Relaxed structures: GaN

In GaN, every N atom was replaced by P, As or Sb. Each began in the structure of GaN, and the atoms and the lattice relaxed within its symmetry.

GaP (P63/mmc), unstable to distortion according to a learned potential, relaxed in rVV10:
{"group": "P6_3/mmc", "cell": {"a": 3.934, "c": 7.586}, "sites": [["Ga", "2b", 0, 0, 0.25], ["P", "2d", "1/3", "2/3", 0.75]]}

GaAs (P63/mmc), unstable to distortion according to a learned potential, relaxed in rVV10:
{"group": "P6_3/mmc", "cell": {"a": 4.131, "c": 7.578}, "sites": [["As", "2d", "1/3", "2/3", 0.75], ["Ga", "2b", 0, 0, 0.25]]}
